Relaxed structures: Co3Cu5

In Co3Cu5, every Cu atom was replaced by Ni or Pt. Each began in the structure of Co3Cu5, and the atoms and the lattice relaxed within its symmetry.

Co3Cu5 (P4/mmm), spin-polarized, relaxed in LDA (our DFT code):
{"group": "P4/mmm", "cell": {"a": 2.416, "c": 14.488}, "sites": [["Co", "1a", 0, 0, 0], ["Co", "2h", 0.5, 0.5, 0.3753], ["Cu", "1b", 0, 0, 0.5], ["Cu", "2g", 0, 0, 0.2512], ["Cu", "2h", 0.5, 0.5, 0.1241]]}

Co3Cu5 (P4/mmm), spin-polarized, relaxed in SCAN+rVV10 (VASP):
{"group": "P4/mmm", "cell": {"a": 2.433, "c": 14.843}, "sites": [["Co", "1a", 0, 0, 0], ["Co", "2h", 0.5, 0.5, 0.3751], ["Cu", "1b", 0, 0, 0.5], ["Cu", "2g", 0, 0, 0.2506], ["Cu", "2h", 0.5, 0.5, 0.1237]]}

Co3Ni5 (P4/mmm), spin-polarized, relaxed in LDA (our DFT code) (doubtful):
{"group": "P4/mmm", "cell": {"a": 2.412, "c": 13.795}, "sites": [["Co", "1a", 0, 0, 0], ["Co", "2h", 0.5, 0.5, 0.3739], ["Ni", "1b", 0, 0, 0.5], ["Ni", "2g", 0, 0, 0.251], ["Ni", "2h", 0.5, 0.5, 0.1235]]}

Co3Ni5 (P4/mmm), spin-polarized, relaxed in r2SCAN (our DFT code) (doubtful):
{"group": "P4/mmm", "cell": {"a": 2.442, "c": 14.182}, "sites": [["Co", "1a", 0, 0, 0], ["Co", "2h", 0.5, 0.5, 0.3737], ["Ni", "1b", 0, 0, 0.5], ["Ni", "2g", 0, 0, 0.2496], ["Ni", "2h", 0.5, 0.5, 0.1242]]}

Co3Pt5 (P4/mmm), spin-polarized, relaxed in SCAN+rVV10 (VASP):
{"group": "P4/mmm", "cell": {"a": 2.665, "c": 15.078}, "sites": [["Co", "1a", 0, 0, 0], ["Co", "2h", 0.5, 0.5, 0.3779], ["Pt", "1b", 0, 0, 0.5], ["Pt", "2g", 0, 0, 0.2591], ["Pt", "2h", 0.5, 0.5, 0.1197]]}

Co3Ni5 (P4/mmm), held on the lattice of Co3Cu5, spin-polarized, relaxed in PBEsol (VASP) (doubtful):
{"group": "P4/mmm", "cell": {"a": 2.444, "c": 14.737}, "sites": [["Co", "1a", 0, 0, 0], ["Co", "2h", 0.5, 0.5, 0.374], ["Ni", "1b", 0, 0, 0.5], ["Ni", "2g", 0, 0, 0.2511], ["Ni", "2h", 0.5, 0.5, 0.1235]]}

Co3Ni5 (P4/mmm), held on the lattice of Co3Cu5, spin-polarized, relaxed in LDA (our DFT code) (doubtful):
{"group": "P4/mmm", "cell": {"a": 2.416, "c": 14.488}, "sites": [["Co", "1a", 0, 0, 0], ["Co", "2h", 0.5, 0.5, 0.374], ["Ni", "1b", 0, 0, 0.5], ["Ni", "2g", 0, 0, 0.2512], ["Ni", "2h", 0.5, 0.5, 0.1235]]}

Co3Ni5 (P4/mmm), held on the lattice of Co3Cu5, spin-polarized, relaxed in r2SCAN (our DFT code) (doubtful):
{"group": "P4/mmm", "cell": {"a": 2.454, "c": 14.984}, "sites": [["Co", "1a", 0, 0, 0], ["Co", "2h", 0.5, 0.5, 0.3739], ["Ni", "1b", 0, 0, 0.5], ["Ni", "2g", 0, 0, 0.2494], ["Ni", "2h", 0.5, 0.5, 0.1244]]}
